Trigonal Cs2Bi2Ni2O7 from first principles

The starting structure is that of Rb2Sb2Al2O7 (P-3m1), with Al replaced by Ni, Rb replaced by Cs, and Sb replaced by Bi.

Method
VASP relaxed the atoms and the lattice in PBE+U, with PBE PAW potentials (O, Ni_pv, Cs_sv, Bi), a 520 eV cutoff, Gaussian smearing of 0.05 eV, U = 6.2 eV on Ni d and 4×3×2 k-points along the computed cell's own vectors. r2SCAN was run once at that geometry, with no U, from the same starting spins. The spins are collinear and spin–orbit coupling is left out, so no moment has an orbital part. An atom's moment is the part within a sphere round it, so the atoms' moments needn't add up to the cell's. In a test, such moments on V to Ni lay typically 0.2 to 0.4 μB from measured ordered moments. In a test, a search of spin orders like the one below ended with antiparallel spins for three in four known antiferromagnets, and with parallel ones for seven in eight ferromagnets.

Computing times, on virtual CPUs of a shared Intel Xeon server
Method | k-points | Work | Runs | Total CPU time
PBE+U (VASP) | 4×3×2 | 1 cell of 26 atoms, relaxed | 16 | 13 h
r2SCAN (VASP) | 4×3×2 | 1 cell of 26 atoms, fixed geometry | 1 | 99 min
A total includes any relaxation, mostly from another method's geometry, and further runs for band edges, spin states, other properties or references, whose cells and meshes can differ.

A machine-learned potential finds that the relaxed structure, once disturbed, distorts and gains about 6 meV per atom or more. The PBE+U formation energy is against the pure elements, each relaxed by the same method but with no U on Ni. It includes the fitted corrections of Wang et al. (2021) that the Materials Project uses: −0.687 eV for each O and −2.541 eV for each Ni. In a test on known compounds, such values lay typically 0.05 eV per atom from measured enthalpies, and over 0.18 in one case of ten. It doesn't show whether the crystal is stable against other compounds.

Structure
The crystal is trigonal (P-3m1). Its 26-atom cell in JSON:
{"lattice_angstrom": [[-6.0023, 0.0, 0.0], [0.0, 0.0, -9.0357], [0.0, -10.3962, 0.0]], "species": ["O", "O", "O", "O", "O", "O", "O", "O", "O", "O", "O", "O", "O", "O", "Ni", "Ni", "Ni", "Ni", "Cs", "Cs", "Cs", "Cs", "Bi", "Bi", "Bi", "Bi"], "fractional": [[0.7487, 0.2738, 0.9162], [0.2487, 0.7262, 0.5838], [0.2513, 0.2738, 0.9162], [0.5, 0.2738, 0.6676], [0.7513, 0.7262, 0.5838], [0.0, 0.0, 0.0], [0.0, 0.7262, 0.8324], [0.2487, 0.2738, 0.4162], [0.7487, 0.7262, 0.0838], [0.7513, 0.2738, 0.4162], [0.0, 0.2738, 0.1676], [0.2513, 0.7262, 0.0838], [0.5, 0.0, 0.5], [0.5, 0.7262, 0.3325], [0.0, 0.2012, 0.0], [0.0, 0.7988, 0.0], [0.5, 0.2012, 0.5], [0.5, 0.7988, 0.5], [0.5, 0.5969, 0.8333], [0.0, 0.4031, 0.6667], [0.0, 0.5969, 0.3333], [0.5, 0.4031, 0.1667], [0.0, 0.8584, 0.6667], [0.5, 0.1416, 0.8333], [0.5, 0.8584, 0.1667], [0.0, 0.1416, 0.3333]]}

Spin moments in μB, in the same order of atoms:
PBE+U: 0.15 0.15 0.15 −0.14 0.15 0.00 −0.14 −0.15 −0.15 −0.15 0.14 −0.15 0.00 0.14 2.04 −2.04 −2.04 2.04 0.00 0.00 0.00 0.00 0.01 0.01 −0.01 −0.01
r2SCAN: 0.18 0.18 0.18 −0.17 0.18 0.00 −0.17 −0.18 −0.18 −0.18 0.17 −0.18 0.00 0.17 1.85 −1.85 −1.85 1.85 0.00 0.00 0.00 0.00 0.01 0.01 −0.01 −0.01

Results
Net spin moment of the 26-atom cell: PBE+U gives 0.00 μB, r2SCAN gives 0.00 μB
Formation energy: PBE+U gives −1.365 eV/atom
Volume: PBE+U gives 21.69 Å³ per atom

In PBE+U the state given has antiparallel spins that cancel, and a gap at the computed k-points. Its spins started with sizes of 1 μB on Ni. The cell was doubled to hold this order. The crystal was first relaxed from a start with parallel spins, and two other patterns of signs were then tried at that geometry. The lower lay 119 meV per atom of Ni below the first state, so it was relaxed in its turn and is the one given. The first had parallel spins, with a net moment of 12.00 μB for this cell. An order that wasn't tried may lie lower. The relaxation kept the symmetry of the atoms and their starting spins. Any distortions of under 0.02 Å were then averaged out.